Crystal record: BaAgSi (Immm)

The starting structure is a calculated one from the Alexandria database (agm001012548).

Our DFT code relaxed the cell in r2SCAN, with our DFT code's soft PAW datasets, plane waves to 500 eV, Gaussian smearing of 0.1 eV. That geometry also served for the hybrid HSE06 (our DFT code). A copy was also relaxed with PBEsol (our DFT code) and the machine-learned potential PET-OMat-S.

Computing times, on virtual CPUs of a shared AMD EPYC server
Method | k-points | One run
r2SCAN (our DFT code) | 9×9×9 | 92 s on 1 CPU
r2SCAN (VASP) | 9×9×9 | not given
PBEsol (our DFT code) | 9×9×9 | 51 s on 1 CPU
r2SCAN+SOC (our DFT code) | 9×9×9 | 2.1 min on 2 CPUs
OFR2 (VASP) | 9×9×9 | not given
HISS (our DFT code) | 9×9×9 | 71 s on 12 CPUs
HSE06 (our DFT code) | 9×9×9 | 51 s on 12 CPUs
PET-OMat-S | n/a | under 1 s on 1 CPU
One run is the wall time to compute the 6-atom cell from scratch, at fixed geometry with those k-points, plus any analysis of its bands, orbitals and charges, which differs between methods.

HSE06 tends to make a metal's bands too wide and its moments too large, so a GGA is often nearer to measurement. The density of states is a broadened average over interpolated bands, and can be 20% or more from the value at the Fermi level itself.

Formation energy (eV/atom): r2SCAN gives −0.374, PBEsol gives −0.351, PET-OMat-S gives −0.327
Volume per atom (Å³): r2SCAN gives 28.09, PBEsol gives 26.84, PET-OMat-S gives 28.35
Bulk modulus (GPa): PET-OMat-S gives 41
Density of states at E_F (states/eV per atom): r2SCAN gives 0.61, HSE06 gives 0.48, PBEsol gives 0.65

It has no band gap in r2SCAN. It has none in HISS or HSE06 either.

At 0 K, PBEsol finds a vibration that is very soft or unstable.

The crystal is orthorhombic (Immm). Its primitive cell in POSCAR format:
BaAgSi
1.0
-2.2686 3.8405 4.8367
2.2686 -3.8405 4.8367
2.2686 3.8405 -4.8367
Si Ag Ba
2 2 2
Direct
0.8487 0.5 0.3487
0.1513 0.5 0.6513
0.3054 0 0.3054
0.6946 0 0.6946
0.2636 0.2636 0
0.7364 0.7364 0